Relaxed structures: LiAgF2

A uniaxial stress strained LiAgF2 along [100]. Positive strain is tensile. Indices refer to the conventional cell of the ordered crystal (Cm). The atoms and the rest of the lattice relaxed, so that the only stress is the imposed one.

LiAgF2 (Cm), -0.8% uniaxial strain along [100], relaxed in PBEsol (VASP):
{"group": "Cm", "cell": {"a": 10.485, "b": 2.858, "c": 10.06, "beta": 114.05}, "sites": [["Ag", "2a", 0.0355, 0, 0.4921], ["Ag", "2a", 0.1529, 0.5, 0.3303], ["Ag", "2a", 0.4846, 0.5, 0.9711], ["F", "2a", 0.0095, 0, 0.7437], ["F", "2a", 0.1786, 0.5, 0.1118], ["F", "2a", 0.2257, 0.5, 0.6534], ["F", "2a", 0.2842, 0, 0.9263], ["F", "2a", 0.3438, 0, 0.4647], ["F", "2a", 0.4507, 0.5, 0.2119], ["Li", "2a", 0.1657, 0.5, 0.8099], ["Li", "2a", 0.31, 0, 0.1246], ["Li", "2a", 0.3587, 0, 0.6603]]}

LiAgF2 (Cm), -1.6% uniaxial strain along [100], relaxed in PBEsol (VASP):
{"group": "Cm", "cell": {"a": 10.4, "b": 2.86, "c": 10.097, "beta": 113.66}, "sites": [["Ag", "2a", 0.0359, 0, 0.4922], ["Ag", "2a", 0.1532, 0.5, 0.3301], ["Ag", "2a", 0.4855, 0.5, 0.9707], ["F", "2a", 0.009, 0, 0.7437], ["F", "2a", 0.1788, 0.5, 0.1125], ["F", "2a", 0.2248, 0.5, 0.6535], ["F", "2a", 0.2836, 0, 0.926], ["F", "2a", 0.3437, 0, 0.4661], ["F", "2a", 0.4515, 0.5, 0.2109], ["Li", "2a", 0.1653, 0.5, 0.8097], ["Li", "2a", 0.3105, 0, 0.1238], ["Li", "2a", 0.3583, 0, 0.6608]]}

LiAgF2 (Cm), -2.4% uniaxial strain along [100], relaxed in PBEsol (VASP):
{"group": "Cm", "cell": {"a": 10.316, "b": 2.861, "c": 10.135, "beta": 113.27}, "sites": [["Ag", "2a", 0.0136, 0, 0.0295], ["Ag", "2a", 0.3464, 0, 0.6702], ["Ag", "2a", 0.4637, 0.5, 0.5077], ["F", "2a", 0.0477, 0, 0.7902], ["F", "2a", 0.1564, 0.5, 0.5326], ["F", "2a", 0.2171, 0.5, 0.0744], ["F", "2a", 0.2762, 0, 0.3464], ["F", "2a", 0.3211, 0, 0.887], ["F", "2a", 0.4916, 0.5, 0.2561], ["Li", "2a", 0.142, 0.5, 0.3386], ["Li", "2a", 0.189, 0.5, 0.8769], ["Li", "2a", 0.3352, 0, 0.1905]]}

LiAgF2 (Cm), -2.4% uniaxial strain along [100], other dimensions held, relaxed in PBEsol (VASP):
{"group": "Cm", "cell": {"a": 10.316, "b": 2.856, "c": 9.986, "beta": 113.93}, "sites": [["Ag", "2a", 0.0168, 0, 0.0318], ["Ag", "2a", 0.3467, 0, 0.6704], ["Ag", "2a", 0.4626, 0.5, 0.5072], ["F", "2a", 0.0502, 0, 0.7881], ["F", "2a", 0.1558, 0.5, 0.5347], ["F", "2a", 0.2172, 0.5, 0.0728], ["F", "2a", 0.2723, 0, 0.3439], ["F", "2a", 0.3229, 0, 0.8898], ["F", "2a", 0.4898, 0.5, 0.2583], ["Li", "2a", 0.1407, 0.5, 0.339], ["Li", "2a", 0.19, 0.5, 0.8745], ["Li", "2a", 0.335, 0, 0.1894]]}
